Relaxed structures: ZnMnSiO5

One point defect at a time was put into ZnMnSiO5: O vacancy (site 5 of 5); Si vacancy; Mn-on-Zn antisite. The perfect cell has 32 atoms. Its lattice was held, and the atoms relaxed.

ZnMnSiO5 (P-1), spin-polarized, not the ground state, relaxed in r2SCAN+rVV10:
{"group": "P-1", "cell": {"a": 5.102, "b": 5.286, "c": 6.899, "alpha": 106.04, "beta": 105.96, "gamma": 102.93}, "sites": [["Mn", "1a", 0, 0, 0], ["Mn", "1b", 0, 0, 0.5], ["O", "2i", 0.0632, 0.6565, 0.8694], ["O", "2i", 0.1217, 0.9588, 0.2656], ["O", "2i", 0.2529, 0.8023, 0.5793], ["O", "2i", 0.3141, 0.3448, 0.6501], ["O", "2i", 0.372, 0.2013, 0.0468], ["Si", "2i", 0.3159, 0.664, 0.7644], ["Zn", "2i", 0.3002, 0.6746, 0.2694]]}

A neutral O vacancy (site 5 of 5) in ZnMnSiO5 (P-1), 32-atom cell, spin-polarized, not the ground state, relaxed in r2SCAN:
31
Lattice="-4.1929 -5.0073 -0.0072 3.0845 -2.5498 6.1993 -2.9474 2.879 6.2217" pbc="T T T"
Mn -0.025 -0.011 0.064
O -2.545 -3.442 0.961
O 0.163 -0.778 1.744
Mn -0.924 -1.02 3.233
O -4.759 -2.241 3.564
O 0.288 -2.44 3.674
O -4.001 -4.599 4.35
Zn -3.274 0.183 4.516
O -2.185 -1.453 4.575
Zn -2.324 -5.286 4.739
Si 0.337 -3.646 4.77
Si -4.736 -3.267 4.824
O -1.189 -3.79 5.373
O -2.006 1.403 5.429
O 1.385 -3.53 5.944
O -3.985 -2.609 6.162
Mn -1.941 -2.24 6.223
O -0.367 -1.499 6.475
O -2.118 -5.994 6.933
O -2.782 -0.792 7.143
Si -4.24 -1.479 7.421
Si 0.667 -1.25 7.692
Zn -0.74 -4.762 7.772
O -1.897 -3.235 7.805
Zn -1.697 0.533 8.11
O 0.152 0.143 8.385
O 0.765 -2.396 8.833
O -4.287 -2.266 8.826
Mn -2.988 -3.51 9.32
O -2.054 -2.137 10.226
O -4.027 -3.813 10.817

A neutral O vacancy (site 5 of 5) in ZnMnSiO5 (P-1), 32-atom cell, spin-polarized, not the ground state, relaxed in PBEsol:
31
Lattice="-4.183 -5.0064 0.005 3.0663 -2.5553 6.1822 -2.958 2.8781 6.2156" pbc="T T T"
Mn -0.041 -0.01 0.06
O -2.548 -3.433 0.953
O 0.172 -0.765 1.751
Mn -0.928 -1.034 3.222
O -4.764 -2.245 3.563
O 0.278 -2.446 3.665
O -4.025 -4.623 4.366
O -2.191 -1.486 4.548
Zn -3.261 0.15 4.496
Zn -2.318 -5.274 4.682
Si 0.33 -3.642 4.785
Si -4.754 -3.274 4.831
O -1.206 -3.803 5.382
O -2.049 1.408 5.433
O 1.352 -3.494 5.996
O -3.989 -2.624 6.172
Mn -1.957 -2.246 6.215
O -0.384 -1.504 6.443
O -2.106 -6.005 6.918
O -2.787 -0.786 7.119
Si -4.25 -1.475 7.42
Zn -0.748 -4.745 7.739
Si 0.657 -1.258 7.666
O -1.894 -3.215 7.812
Zn -1.713 0.529 8.099
O 0.137 0.15 8.347
O 0.759 -2.403 8.821
O -4.284 -2.252 8.844
Mn -2.994 -3.514 9.319
O -2.056 -2.148 10.26
O -4.061 -3.84 10.803

A neutral O vacancy (site 5 of 5) in ZnMnSiO5 (P-1), 32-atom cell, spin-polarized, not the ground state, relaxed in r2SCAN+rVV10:
31
Lattice="-4.1535 -4.9649 -0.0123 3.0936 -2.5538 6.1789 -2.9459 2.8829 6.1959" pbc="T T T"
Mn -0.019 -0.011 0.068
O -2.521 -3.426 0.944
O 0.189 -0.784 1.734
Mn -0.911 -1.027 3.206
O -4.718 -2.183 3.555
O 0.326 -2.418 3.678
O -3.97 -4.556 4.305
O -2.175 -1.463 4.538
Zn -3.258 0.164 4.468
Zn -2.305 -5.266 4.707
Si 0.361 -3.622 4.777
Si -4.707 -3.233 4.795
O -1.174 -3.771 5.356
O -2.025 1.399 5.387
O 1.358 -3.492 5.995
O -3.961 -2.606 6.152
Mn -1.923 -2.219 6.195
O -0.358 -1.45 6.431
O -2.056 -5.941 6.906
O -2.765 -0.766 7.104
Si -4.216 -1.457 7.394
Zn -0.668 -4.691 7.706
Si 0.687 -1.252 7.652
O -1.853 -3.187 7.784
Zn -1.667 0.533 8.082
O 0.173 0.131 8.372
O 0.776 -2.421 8.773
O -4.253 -2.233 8.805
Mn -2.946 -3.477 9.292
O -2.018 -2.101 10.207
O -3.995 -3.782 10.773

A neutral Si vacancy in ZnMnSiO5 (P-1), 32-atom cell, spin-polarized, not the ground state, relaxed in r2SCAN (doubtful):
31
Lattice="-4.1929 -5.0073 -0.0072 3.0845 -2.5498 6.1993 -2.9474 2.879 6.2217" pbc="T T T"
O 0.07 -0.984 1.645
O -2.056 -2.518 2.131
Mn -0.849 -1.127 3.146
O 0.263 -2.551 3.526
O -0.008 -0.019 4.071
Zn -3.193 0.111 4.416
O -2.125 -1.519 4.534
Zn -2.375 -5.11 4.593
Si 0.379 -3.611 4.736
O -1.084 -3.843 5.455
O -2.196 1.36 5.54
O 1.379 -3.234 5.936
O -3.51 -3.32 6.012
Mn -2.129 -2.359 6.177
Mn -2.938 2.808 6.174
O -5.579 -1.387 6.599
O -0.527 -1.347 6.627
O -3.051 -0.883 6.939
O -2.025 -6.024 6.996
Zn -1.541 0.461 7.35
Si 0.699 -1.234 7.685
Si -4.48 -1.053 7.737
Zn -0.742 -4.692 7.754
O -1.9 -3.142 7.886
O -4.003 -4.802 8.358
O 0.836 -2.388 8.827
O -4.324 -2.166 8.918
Mn -3.007 -3.538 9.358
O -1.82 -4.694 9.802
O -2 -2.156 10.357
O -4.148 -3.811 10.804

A neutral Si vacancy in ZnMnSiO5 (P-1), 32-atom cell, spin-polarized, not the ground state, relaxed in PBEsol:
31
Lattice="-4.183 -5.0064 0.005 3.0663 -2.5553 6.1822 -2.958 2.8781 6.2156" pbc="T T T"
O 0.069 -1.002 1.65
O -2.066 -2.511 2.143
Mn -0.838 -1.125 3.158
O 0.237 -2.548 3.542
O 0.015 -0.013 4.066
Zn -3.218 0.088 4.407
Zn -2.346 -5.162 4.526
O -2.079 -1.508 4.578
Si 0.334 -3.615 4.761
O -1.153 -3.859 5.45
O -2.228 1.341 5.53
O -3.597 -3.186 5.948
O 1.344 -3.203 5.961
Mn -2.231 -2.391 6.176
Mn -2.949 2.766 6.195
O -5.57 -1.452 6.609
O -0.536 -1.343 6.596
O -3.063 -0.878 6.933
O -1.996 -6.039 7.008
Zn -1.502 0.444 7.226
Si 0.696 -1.255 7.661
Zn -0.795 -4.69 7.835
O -1.921 -3.089 7.827
Si -4.485 -1.051 7.755
O -3.994 -4.796 8.337
O 0.818 -2.418 8.818
O -4.312 -2.173 8.928
Mn -3.012 -3.576 9.378
O -1.776 -4.619 9.708
O -2.035 -2.158 10.382
O -4.12 -3.844 10.799

A neutral Si vacancy in ZnMnSiO5 (P-1), 32-atom cell, spin-polarized, not the ground state, relaxed in r2SCAN+rVV10 (doubtful):
31
Lattice="-4.1535 -4.9649 -0.0123 3.0936 -2.5538 6.1789 -2.9459 2.8829 6.1959" pbc="T T T"
O 0.098 -0.982 1.637
O -2.02 -2.512 2.146
Mn -0.841 -1.116 3.13
O 0.293 -2.501 3.552
O -4.875 -2.107 3.61
O -0.028 0.032 4.041
Zn -3.196 0.123 4.4
Zn -2.358 -5.087 4.53
O -2.124 -1.505 4.52
Si 0.391 -3.591 4.734
O -1.087 -3.827 5.422
O -2.181 1.38 5.49
O -3.512 -3.29 6.034
O 1.387 -3.255 5.952
Mn -2.11 -2.342 6.156
Mn -2.937 2.818 6.155
O -5.528 -1.328 6.539
O -0.488 -1.345 6.558
O -2.998 -0.848 6.921
O -1.958 -6 6.993
Zn -1.471 0.506 7.253
Si 0.712 -1.252 7.65
Si -4.437 -1.026 7.693
Zn -0.693 -4.663 7.757
O -1.858 -3.118 7.861
O -3.956 -4.783 8.326
O 0.827 -2.419 8.781
O -4.297 -2.158 8.858
Mn -2.973 -3.513 9.326
O -1.987 -2.123 10.31
O -4.127 -3.774 10.757

A neutral Mn-on-Zn antisite in ZnMnSiO5 (P-1), 32-atom cell, spin-polarized, not the ground state, relaxed in r2SCAN:
32
Lattice="-4.1929 -5.0073 -0.0072 3.0845 -2.5498 6.1993 -2.9474 2.879 6.2217" pbc="T T T"
O 0.119 -0.866 1.655
O -1.922 -2.553 2.241
Mn -0.985 -1.172 3.128
O -4.814 -2.26 3.548
O 0.33 -2.437 3.623
O -4.195 -4.793 4.059
Zn -2.376 -5.188 4.528
Zn -3.291 0.088 4.512
O -2.132 -1.446 4.573
Si 0.378 -3.629 4.731
Si -4.731 -3.387 4.723
O -1.111 -3.848 5.404
O -2.02 1.396 5.407
O 1.472 -3.46 5.9
O -3.685 -3.121 5.908
Mn 3.065 -2.563 6.205
Mn -2.058 -2.318 6.207
O -0.448 -1.5 6.535
O -5.604 -1.161 6.621
O -2.088 -6.081 6.95
O -2.947 -0.839 7.034
Mn -0.669 -4.733 7.682
Si 0.655 -1.287 7.676
Si -4.421 -1.068 7.716
O -1.951 -3.225 7.83
Zn -1.671 0.483 7.877
O 0.15 0.115 8.381
O 0.767 -2.448 8.816
O -4.354 -2.253 8.829
Mn -3.037 -3.53 9.3
O -2.055 -2.145 10.234
O -4.152 -3.833 10.78

A neutral Mn-on-Zn antisite in ZnMnSiO5 (P-1), 32-atom cell, spin-polarized, not the ground state, relaxed in PBEsol:
32
Lattice="-4.183 -5.0064 0.005 3.0663 -2.5553 6.1822 -2.958 2.8781 6.2156" pbc="T T T"
O 0.122 -0.842 1.665
O -1.942 -2.534 2.21
Mn -0.99 -1.172 3.125
O -4.822 -2.275 3.537
O 0.305 -2.453 3.604
O -4.187 -4.808 4.094
Zn -2.367 -5.198 4.517
Zn -3.285 0.08 4.504
O -2.145 -1.472 4.556
Si 0.36 -3.637 4.733
Si -4.737 -3.391 4.738
O -1.138 -3.864 5.407
O -2.044 1.385 5.409
O 1.451 -3.448 5.913
O -3.704 -3.093 5.938
Mn 3.046 -2.569 6.186
Mn -2.065 -2.32 6.201
O -0.449 -1.523 6.5
O -5.611 -1.162 6.594
O -2.074 -6.067 6.946
O -2.936 -0.832 7.027
Mn -0.7 -4.739 7.687
Si 0.646 -1.288 7.654
Si -4.425 -1.066 7.697
O -1.945 -3.233 7.828
Zn -1.697 0.492 7.878
O 0.125 0.127 8.34
O 0.762 -2.44 8.813
O -4.351 -2.244 8.831
Mn -3.05 -3.536 9.292
O -2.067 -2.166 10.242
O -4.177 -3.861 10.755

A neutral Mn-on-Zn antisite in ZnMnSiO5 (P-1), 32-atom cell, spin-polarized, not the ground state, relaxed in r2SCAN+rVV10:
32
Lattice="-4.1535 -4.9649 -0.0123 3.0936 -2.5538 6.1789 -2.9459 2.8829 6.1959" pbc="T T T"
O 0.136 -0.857 1.651
O -1.894 -2.557 2.243
Mn -0.973 -1.163 3.115
O -4.768 -2.196 3.549
O 0.358 -2.402 3.624
O -4.162 -4.733 4.027
Zn -2.357 -5.168 4.5
Zn -3.295 0.086 4.483
O -2.127 -1.437 4.55
Si 0.394 -3.603 4.723
Si -4.7 -3.339 4.709
O -1.102 -3.828 5.375
O -2.037 1.396 5.375
O 1.467 -3.454 5.916
O -3.669 -3.098 5.914
Mn 3.075 -2.565 6.186
Mn -2.033 -2.296 6.181
O -0.412 -1.481 6.476
O -5.549 -1.128 6.553
O -2.019 -6.037 6.936
O -2.906 -0.815 7.011
Si 0.674 -1.294 7.639
Mn -0.607 -4.678 7.652
Si -4.387 -1.053 7.671
O -1.91 -3.189 7.802
Zn -1.639 0.508 7.852
O 0.165 0.094 8.364
O 0.768 -2.474 8.762
O -4.332 -2.247 8.777
Mn -2.999 -3.498 9.265
O -2.034 -2.103 10.185
O -4.122 -3.799 10.734
